Relaxed structures: NbMo2ReS8

Biaxial strain was applied to NbMo2ReS8 in the (0001) plane. Positive strain is tensile. The atoms and the rest of the lattice relaxed, so that the only stress is the imposed one.

NbMo2ReS8 (P-6m2), -1.6% biaxial strain in the (0001) plane, spin-polarized, relaxed in PBE+D3(BJ) (VASP):
{"group": "P-6m2", "cell": {"a": 3.151, "c": 23.862}, "sites": [["Mo", "2h", "1/3", "2/3", 0.2515], ["Nb", "1e", "2/3", "1/3", 0], ["Re", "1f", "2/3", "1/3", 0.5], ["S", "2h", "1/3", "2/3", 0.0677], ["S", "2h", "1/3", "2/3", 0.435], ["S", "2i", "2/3", "1/3", 0.1858], ["S", "2i", "2/3", "1/3", 0.3169]]}

NbMo2ReS8 (P-6m2), -0.8% biaxial strain in the (0001) plane, spin-polarized, relaxed in PBE+D3(BJ) (VASP):
{"group": "P-6m2", "cell": {"a": 3.177, "c": 23.787}, "sites": [["Mo", "2h", "1/3", "2/3", 0.2518], ["Nb", "1e", "2/3", "1/3", 0], ["Re", "1f", "2/3", "1/3", 0.5], ["S", "2h", "1/3", "2/3", 0.0676], ["S", "2h", "1/3", "2/3", 0.4358], ["S", "2i", "2/3", "1/3", 0.1862], ["S", "2i", "2/3", "1/3", 0.317]]}

NbMo2ReS8 (P-6m2), +0.8% biaxial strain in the (0001) plane, spin-polarized, relaxed in PBE+D3(BJ) (VASP):
{"group": "P-6m2", "cell": {"a": 3.228, "c": 23.677}, "sites": [["Mo", "2h", "1/3", "2/3", 0.252], ["Nb", "1e", "2/3", "1/3", 0], ["Re", "1f", "2/3", "1/3", 0.5], ["S", "2h", "1/3", "2/3", 0.0671], ["S", "2h", "1/3", "2/3", 0.437], ["S", "2i", "2/3", "1/3", 0.1868], ["S", "2i", "2/3", "1/3", 0.3168]]}

NbMo2ReS8 (P-6m2), +1.6% biaxial strain in the (0001) plane, spin-polarized, relaxed in PBE+D3(BJ) (VASP):
{"group": "P-6m2", "cell": {"a": 3.254, "c": 23.631}, "sites": [["Mo", "2h", "1/3", "2/3", 0.2521], ["Nb", "1e", "2/3", "1/3", 0], ["Re", "1f", "2/3", "1/3", 0.5], ["S", "2h", "1/3", "2/3", 0.0669], ["S", "2h", "1/3", "2/3", 0.4375], ["S", "2i", "2/3", "1/3", 0.1871], ["S", "2i", "2/3", "1/3", 0.3167]]}

NbMo2ReS8 (P-6m2), +1.6% biaxial strain in the (0001) plane, other dimensions held, spin-polarized, relaxed in PBE+D3(BJ) (VASP):
{"group": "P-6m2", "cell": {"a": 3.254, "c": 23.726}, "sites": [["Mo", "2h", "1/3", "2/3", 0.252], ["Nb", "1e", "2/3", "1/3", 0], ["Re", "1f", "2/3", "1/3", 0.5], ["S", "2h", "1/3", "2/3", 0.0666], ["S", "2h", "1/3", "2/3", 0.4377], ["S", "2i", "2/3", "1/3", 0.1872], ["S", "2i", "2/3", "1/3", 0.3164]]}
